Sr2Al3Ga5S14 (P1)

This crystal was modelled from SrGa4O7 (C2/c) by replacing O by S, then replacing 37.5% of the Ga by Al in an ordered pattern.

Method
HSE06: hybrid DFT (our DFT code), gave the structure
r2SCAN: meta-GGA DFT (our DFT code), relaxed for itself

Computing times, on virtual CPUs of a shared AMD EPYC server
Method | k-points | One run
HSE06 (our DFT code) | 2×2×2 | 90 s on 2 CPUs
r2SCAN (our DFT code) | 3×3×3 | 2.3 min on 2 CPUs
r2SCAN+rVV10 (our DFT code) | 3×3×3 | 84 s on 2 CPUs
CAM-B3LYP (VASP) | 2×2×2 | not given
One run is the wall time to compute the 24-atom cell from scratch, at fixed geometry with those k-points, plus any analysis of its bands, orbitals and charges, which differs between methods. Semilocal runs correct the energies, forces and stresses of HSE06 (our DFT code) for a coarse k-mesh, and a single run's time leaves them out.

The formation energy's elemental references include the S8 molecule. The HSE06 k-mesh is coarse, which can put its gap about 0.1 eV off.

Structure
The crystal is triclinic (P1). Its primitive cell in extended XYZ format, in Å:
24
Lattice="8.2647 -5.4608 -0.0023 8.2579 5.4505 0.0012 -1.9024 0.0033 6.5614" pbc="T T T"
S 6.829 -0.466 4.942
S 7.799 0.435 1.663
S 0.874 0.532 3.505
S 13.759 -0.555 3.09
S 12.801 0.515 6.345
S 1.824 -0.554 0.205
S 10.134 -2.569 0.76
S 4.467 2.581 5.794
S 5.408 -2.575 2.545
S 9.17 2.594 4.047
S 10.114 -0.957 4.06
S 4.553 0.997 2.452
S 3.569 -0.985 5.74
S 11.028 0.968 0.813
Al 9.727 -0.662 1.811
Al 12.289 -0.978 4.724
Al 1.379 -0.965 5.119
Ga 4.9 0.668 4.723
Ga 5.862 -0.679 1.448
Ga 8.761 0.667 5.094
Ga 2.342 0.972 1.837
Ga 13.235 0.959 1.448
Sr 6.846 -3.572 4.924
Sr 7.775 3.542 1.635

Stability
At 0 K, HSE06 finds no imaginary vibration at the zone centre.

Properties
Property | Method and value
Band gap (eV) | HSE06 gives 3.11, r2SCAN gives 2.51
Formation energy (eV/atom) | HSE06 gives −1.197, r2SCAN gives −1.260
Volume per atom (Å³) | HSE06 gives 24.64, r2SCAN gives 24.50
Harmonic-mean electron mass (m_e) | r2SCAN gives 0.413

In HSE06 the gap is direct. CAM-B3LYP typically makes a semiconductor's gap 2.5 eV too wide. The hybrid CAM-B3LYP in the program VASP disagrees on the band gap, giving 6.04 eV.